Computed properties of Nb2CB (R-3m)

This crystal was derived from Mo2CN (R-3m; itself made from TiN by substitution) by replacing N by B, then replacing Mo by Nb.

Method
We optimised the atoms and lattice with plane-wave r2SCAN in VASP, keeping the symmetry. For comparison we relaxed it with LDA (VASP) and the machine-learned potential SevenNet-l3i5.

Computing times, on virtual CPUs of a shared server
Method | k-points | One run
r2SCAN (VASP) | 15×15×15 | not given
r2SCAN (GPAW) | 15×15×15 | 6.7 min on 8 CPUs
LDA (VASP) | 15×15×15 | not given
SevenNet-l3i5 | n/a | under 1 s on 1 CPU
One run is the wall time to compute the 4-atom cell from scratch, at fixed geometry with those k-points, plus any analysis of its bands, orbitals and charges, which differs between methods.

The density of states is a broadened average over interpolated bands, and can be 20% or more from the value at the Fermi level itself. The formation energy's elemental references include diamond-cubic C. The Fermi velocity is from interpolated bands, which at times puts it 10 to 20% too low.

Properties
Property | Method and value
Formation energy (eV/atom) | r2SCAN gives −0.673, LDA gives −0.611, SevenNet-l3i5 gives −0.576
Volume per atom (Å³) | r2SCAN gives 11.73, LDA gives 11.32, SevenNet-l3i5 gives 11.93
Bulk modulus (GPa) | SevenNet-l3i5 gives 289
Density of states at E_F (states/eV per atom) | r2SCAN gives 0.37, LDA gives 0.40
Mean Fermi velocity (10⁵ m/s) | r2SCAN gives 5.4, LDA gives 5.0

It has no band gap in r2SCAN, and the states at the Fermi level are mainly Nb d.

Stability
At 0 K, SevenNet-l3i5 finds no imaginary vibration in a supercell of 16 atoms.

Structure
data_Nb2CB
_symmetry_space_group_name_H-M 'R-3m'
_symmetry_Int_Tables_number 166
_cell_length_a 3.209
_cell_length_b 3.209
_cell_length_c 15.781
_cell_angle_alpha 90
_cell_angle_beta 90
_cell_angle_gamma 120
loop_
_atom_site_label
_atom_site_fract_x
_atom_site_fract_y
_atom_site_fract_z
C1 0 0 0
B1 0 0 0.5
Nb1 0 0 0.2516